Relaxed structures: Mg3MoN4

In Mg3MoN4, every N atom was replaced by P or As. Each began in the structure of Mg3MoN4, and the atoms and the lattice relaxed within its symmetry.

Mg3MoN4 (Pmn21), relaxed in HISS+SOC (our DFT code):
{"group": "Pmn2_1", "cell": {"a": 6.691, "b": 5.784, "c": 5.208}, "sites": [["Mg", "2a", 0, 0.8391, 0.0001], ["Mg", "4b", 0.2475, 0.6693, 0.5008], ["Mo", "2a", 0, 0.1709, 0.5099], ["N", "2a", 0, 0.1739, 0.8588], ["N", "2a", 0, 0.8677, 0.4042], ["N", "4b", 0.2285, 0.3216, 0.4034]]}

Mg3MoN4 (Pmn21), relaxed in vdW-DF2 (SIESTA):
{"group": "Pmn2_1", "cell": {"a": 6.859, "b": 5.933, "c": 5.403}, "sites": [["Mg", "2a", 0, 0.8398, 0.0021], ["Mg", "4b", 0.2482, 0.6689, 0.5028], ["Mo", "2a", 0, 0.1707, 0.5097], ["N", "2a", 0, 0.1736, 0.8606], ["N", "2a", 0, 0.8637, 0.4018], ["N", "4b", 0.2315, 0.323, 0.4008]]}

Mg3MoP4 (Pmn21), relaxed in PBEsol (our DFT code):
{"group": "Pmn2_1", "cell": {"a": 8.138, "b": 7.077, "c": 6.497}, "sites": [["Mg", "2a", 0, 0.8494, 0.9995], ["Mg", "4b", 0.2456, 0.673, 0.5098], ["Mo", "2a", 0, 0.175, 0.5059], ["P", "2a", 0, 0.1809, 0.8542], ["P", "2a", 0, 0.8696, 0.3964], ["P", "4b", 0.2348, 0.3264, 0.4029]]}

Mg3MoP4 (Pmn21), relaxed in r2SCAN (our DFT code):
{"group": "Pmn2_1", "cell": {"a": 8.15, "b": 7.079, "c": 6.57}, "sites": [["Mg", "2a", 0, 0.849, 0.0032], ["Mg", "4b", 0.2464, 0.6725, 0.5105], ["Mo", "2a", 0, 0.1747, 0.507], ["P", "2a", 0, 0.1798, 0.8528], ["P", "2a", 0, 0.8688, 0.3965], ["P", "4b", 0.2345, 0.3258, 0.4005]]}

Mg3MoP4 (Pmn21), relaxed in HISS+SOC (our DFT code):
{"group": "Pmn2_1", "cell": {"a": 8.12, "b": 7.05, "c": 6.557}, "sites": [["Mg", "2a", 0, 0.8506, 0.0024], ["Mg", "4b", 0.2457, 0.6736, 0.5111], ["Mo", "2a", 0, 0.1757, 0.5075], ["P", "2a", 0, 0.1815, 0.8504], ["P", "2a", 0, 0.8721, 0.3965], ["P", "4b", 0.2333, 0.3257, 0.4013]]}

Mg3MoP4 (Pmn21), relaxed in vdW-DF2 (SIESTA):
{"group": "Pmn2_1", "cell": {"a": 8.308, "b": 7.205, "c": 6.747}, "sites": [["Mg", "2a", 0, 0.8488, 0.0068], ["Mg", "4b", 0.2476, 0.6714, 0.5107], ["Mo", "2a", 0, 0.1737, 0.5077], ["P", "2a", 0, 0.1786, 0.853], ["P", "2a", 0, 0.8662, 0.3967], ["P", "4b", 0.2349, 0.3249, 0.398]]}

Mg3MoAs4 (Pmn21), relaxed in PBEsol (our DFT code):
{"group": "Pmn2_1", "cell": {"a": 8.386, "b": 7.298, "c": 6.741}, "sites": [["As", "2a", 0, 0.1814, 0.8544], ["As", "2a", 0, 0.8682, 0.393], ["As", "4b", 0.2366, 0.3288, 0.4027], ["Mg", "2a", 0, 0.8498, 0.9988], ["Mg", "4b", 0.2456, 0.6745, 0.5125], ["Mo", "2a", 0, 0.1752, 0.5049]]}

Mg3MoAs4 (Pmn21), relaxed in r2SCAN (our DFT code):
{"group": "Pmn2_1", "cell": {"a": 8.395, "b": 7.296, "c": 6.804}, "sites": [["As", "2a", 0, 0.1798, 0.8539], ["As", "2a", 0, 0.8667, 0.3947], ["As", "4b", 0.2365, 0.3271, 0.3994], ["Mg", "2a", 0, 0.8492, 0.0038], ["Mg", "4b", 0.2465, 0.6727, 0.5119], ["Mo", "2a", 0, 0.1747, 0.5065]]}

Mg3MoAs4 (Pmn21), relaxed in HISS+SOC (our DFT code):
{"group": "Pmn2_1", "cell": {"a": 8.373, "b": 7.277, "c": 6.797}, "sites": [["As", "2a", 0, 0.1819, 0.8512], ["As", "2a", 0, 0.8706, 0.3944], ["As", "4b", 0.2352, 0.3272, 0.4005], ["Mg", "2a", 0, 0.851, 0.0026], ["Mg", "4b", 0.2457, 0.674, 0.5127], ["Mo", "2a", 0, 0.1758, 0.5069]]}

Mg3MoAs4 (Pmn21), relaxed in vdW-DF2 (SIESTA):
{"group": "Pmn2_1", "cell": {"a": 8.617, "b": 7.474, "c": 7.042}, "sites": [["As", "2a", 0, 0.1776, 0.8534], ["As", "2a", 0, 0.8647, 0.3944], ["As", "4b", 0.2364, 0.3264, 0.3967], ["Mg", "2a", 0, 0.8467, 0.0075], ["Mg", "4b", 0.2475, 0.6715, 0.5126], ["Mo", "2a", 0, 0.1737, 0.5075]]}
